Relaxed structures: Sc4InAl3N8

The amount of Mg in Sc4InAl3N8 was varied, by putting it in place of one Sc atom (site 2 of 4) in cells of 48 and 16 atoms. In each cell the atoms and the lattice relaxed.

Mg substituting for Sc (site 2 of 4) in Sc4InAl3N8 (R3m), 8.33% Mg, relaxed in r2SCAN:
48
Lattice="0.0003 -5.3277 0.0001 -4.6144 2.6641 -0.0001 1.5377 -0.8878 -20.1629" pbc="T T T"
Sc 0 -3.547 -20.151
Sc -1.534 -0.89 -20.152
Sc 1.534 -0.89 -20.151
N 0 -5.303 -18.885
N -1.56 -2.676 -18.885
N -3.055 -0.012 -18.885
Sc -3.076 -1.776 -17.557
Mg 0 -1.776 -17.556
Sc -1.538 0.888 -17.557
N 0 -3.577 -16.222
N -3.054 -3.539 -16.222
N -1.559 -0.875 -16.222
Sc -1.534 -2.662 -14.963
Sc -3.08 0.002 -14.963
Sc 0 -0.005 -14.963
N -3.075 -1.776 -13.591
N 0.001 -1.776 -13.598
N -1.537 0.888 -13.591
Al -3.072 -3.55 -12.511
Al 0.001 -3.556 -12.511
Al -1.54 -0.887 -12.511
N -1.537 -2.663 -11.327
N -3.077 0.001 -11.327
N 0 -0.001 -11.327
Al -3.077 -1.776 -10.192
Al 0 -1.776 -10.194
Al -1.539 0.888 -10.192
N 0 -3.552 -9.081
N -1.538 -0.888 -9.081
N -3.076 1.776 -9.081
In -1.538 -2.663 -7.643
In -3.077 0.001 -7.643
In -0.001 0 -7.643
N -3.077 -1.775 -6.206
N -0.001 -1.775 -6.206
N -1.539 0.889 -6.206
Al 0 -3.552 -5.09
Al -1.539 -0.888 -5.089
Al -3.077 1.776 -5.09
N -1.539 -2.663 -3.978
N -3.077 0 -3.978
N -0.001 0 -3.978
Sc -1.538 -4.438 -2.638
Sc -3.078 -1.776 -2.638
Sc 0.001 -1.777 -2.638
N 0 -3.552 -1.349
N -1.539 -0.888 -1.341
N -3.077 1.776 -1.35

Mg substituting for Sc (site 2 of 4) in Sc4InAl3N8 (R3m), 8.33% Mg, relaxed in PBEsol:
48
Lattice="-0.0006 -5.3136 0.0007 -4.6007 2.6562 -0.0014 1.5289 -0.8827 -20.0881" pbc="T T T"
Sc -0.005 -3.535 -20.074
Sc -1.535 -0.885 -20.075
Sc 1.525 -0.885 -20.074
N -0.006 -5.281 -18.818
N -1.564 -2.669 -18.818
N -3.047 -0.012 -18.819
Sc -3.073 -1.768 -17.497
Mg -0.006 -1.768 -17.495
Sc -1.539 0.888 -17.497
N -0.005 -3.569 -16.171
N -3.047 -3.525 -16.171
N -1.564 -0.868 -16.171
Sc -1.537 -2.651 -14.919
Sc -3.077 0.005 -14.919
Sc -0.006 -0.001 -14.919
N -3.073 -1.769 -13.564
N -0.005 -1.768 -13.572
N -1.539 0.888 -13.564
Al -3.072 -3.537 -12.48
Al -0.008 -3.542 -12.479
Al -1.544 -0.88 -12.48
N -1.531 -2.657 -11.298
N -3.066 -0.001 -11.299
N 0.002 -0.003 -11.298
Al -3.069 -1.771 -10.159
Al -0.002 -1.77 -10.161
Al -1.535 0.886 -10.159
N -0.001 -3.543 -9.053
N -1.534 -0.885 -9.054
N -3.067 1.771 -9.054
In -1.534 -2.657 -7.61
In -3.068 0 -7.61
In 0 0 -7.61
N -3.068 -1.771 -6.166
N -0.001 -1.771 -6.166
N -1.534 0.886 -6.166
Al 0 -3.542 -5.054
Al -1.534 -0.886 -5.054
Al -3.067 1.771 -5.056
N -1.534 -2.656 -3.94
N -3.067 -0.001 -3.941
N -0.001 0 -3.94
Sc -1.534 -4.426 -2.615
Sc -3.069 -1.773 -2.615
Sc 0.001 -1.772 -2.615
N -0.001 -3.542 -1.334
N -1.534 -0.886 -1.325
N -3.068 1.771 -1.335

Mg substituting for Sc (site 2 of 4) in Sc4InAl3N8 (R3m), 8.33% Mg, relaxed in HSE06:
48
Lattice="0 -5.3164 0.0006 -4.6041 2.6582 -0.0011 1.5311 -0.884 -20.1092" pbc="T T T"
Sc -0.003 -3.537 -20.099
Sc -1.533 -0.887 -20.099
Sc 1.527 -0.887 -20.099
N -0.004 -5.287 -18.839
N -1.562 -2.67 -18.839
N -3.049 -0.012 -18.84
Sc -3.074 -1.77 -17.511
Mg -0.004 -1.77 -17.51
Sc -1.539 0.888 -17.511
N -0.004 -3.569 -16.177
N -3.05 -3.528 -16.177
N -1.562 -0.87 -16.177
Sc -1.535 -2.653 -14.921
Sc -3.078 0.005 -14.922
Sc -0.004 -0.002 -14.921
N -3.074 -1.77 -13.558
N -0.005 -1.769 -13.565
N -1.539 0.889 -13.558
Al -3.069 -3.541 -12.473
Al -0.003 -3.546 -12.472
Al -1.541 -0.883 -12.473
N -1.536 -2.656 -11.294
N -3.073 0.002 -11.295
N -0.002 0 -11.294
Al -3.071 -1.771 -10.162
Al -0.001 -1.771 -10.164
Al -1.536 0.887 -10.162
N -3.071 1.773 -9.05
N -0.002 -3.544 -9.049
N -1.537 -0.885 -9.05
In -1.535 -2.658 -7.623
In -3.07 0 -7.623
In -0.001 0 -7.623
N -3.069 -1.772 -6.196
N 0.001 -1.772 -6.196
N -1.534 0.886 -6.196
Al 0 -3.544 -5.08
Al -1.535 -0.886 -5.08
Al -3.069 1.772 -5.081
N -1.534 -2.658 -3.966
N -3.068 -0.001 -3.967
N 0.001 -0.001 -3.966
Sc -1.534 -4.429 -2.634
Sc -3.07 -1.773 -2.635
Sc 0.002 -1.773 -2.634
N -3.069 1.772 -1.35
N 0 -3.545 -1.349
N -1.534 -0.886 -1.341

Mg substituting for Sc (site 2 of 4) in Sc4InAl3N8 (R3m), 25% Mg, relaxed in r2SCAN:
16
Lattice="-3.0709 0 0 1.5354 -2.6594 0 1.5354 0.8865 20.115" pbc="T T T"
Sc 0 0 0.071
N 0 -1.773 1.263
Mg -1.535 -0.886 2.598
N 0 0 3.953
Sc 0 -1.773 5.122
N -1.535 -0.886 6.565
Al 0 0 7.605
N 0 -1.773 8.812
Al -1.535 -0.886 9.936
N 0 0 11.047
In 0 -1.773 12.492
N 1.535 -0.886 13.922
Al 0 0 15.051
N 0 -1.773 16.146
Sc 1.535 -0.886 17.509
N 0 0 18.77

Mg substituting for Sc (site 2 of 4) in Sc4InAl3N8 (R3m), 25% Mg, relaxed in PBEsol:
16
Lattice="-3.0648 0 0 1.5324 -2.6542 0 1.5324 0.8847 20.0442" pbc="T T T"
Sc 0 0 0.069
N 0 -1.769 1.249
Mg -1.532 -0.885 2.583
N 0 0 3.938
Sc 0 -1.769 5.098
N -1.532 -0.885 6.522
Al 0 0 7.567
N 0 -1.769 8.77
Al -1.532 -0.885 9.898
N 0 0 11.005
In 0 -1.769 12.453
N 1.532 -0.885 13.888
Al 0 0 15.014
N 0 -1.769 16.109
Sc 1.532 -0.885 17.46
N 0 0 18.71

Mg substituting for Sc (site 2 of 4) in Sc4InAl3N8 (R3m), 25% Mg, relaxed in HSE06:
16
Lattice="-3.0628 0 0 1.5314 -2.6525 0 1.5314 0.8842 20.0755" pbc="T T T"
Sc 0 0 0.059
N 0 -1.768 1.253
Mg -1.531 -0.884 2.591
N 0 0 3.946
Sc 0 -1.768 5.127
N -1.531 -0.884 6.545
Al 0 0 7.605
N 0 -1.768 8.796
Al -1.531 -0.884 9.923
N 0 0 11.037
In 0 -1.768 12.467
N 1.531 -0.884 13.892
Al 0 0 15.012
N 0 -1.768 16.12
Sc 1.531 -0.884 17.463
N 0 0 18.731
